Relaxed structures: Ag2FBr

In Ag2FBr, every Ag atom was replaced by Li, Na or Cu. Each began in the structure of Ag2FBr, and the atoms and the lattice relaxed within its symmetry.

Li2FBr (Pmmn), unstable to distortion according to a learned potential, relaxed in PBE (VASP):
{"group": "Pmmn", "origin": 2, "cell": {"a": 3.331, "b": 5.157, "c": 6.925}, "sites": [["Br", "2b", 0.25, 0.75, 0.3535], ["F", "2b", 0.25, 0.75, 0.8908], ["Li", "2a", 0.25, 0.25, 0.3234], ["Li", "2a", 0.25, 0.25, 0.9348]]}

Na2FBr (Pmmn), unstable to distortion according to a learned potential, relaxed in PBE (VASP):
{"group": "Pmmn", "origin": 2, "cell": {"a": 3.684, "b": 5.681, "c": 7.747}, "sites": [["Br", "2b", 0.25, 0.75, 0.3611], ["F", "2b", 0.25, 0.75, 0.8898], ["Na", "2a", 0.25, 0.25, 0.3276], ["Na", "2a", 0.25, 0.25, 0.9231]]}

Na2FBr (Pmmn), held on the lattice of Ag2FBr, relaxed in PBE (VASP):
{"group": "Pmmn", "origin": 2, "cell": {"a": 3.903, "b": 5.485, "c": 7.465}, "sites": [["Br", "2b", 0.25, 0.75, 0.3638], ["F", "2b", 0.25, 0.75, 0.8923], ["Na", "2a", 0.25, 0.25, 0.3289], ["Na", "2a", 0.25, 0.25, 0.9195]]}
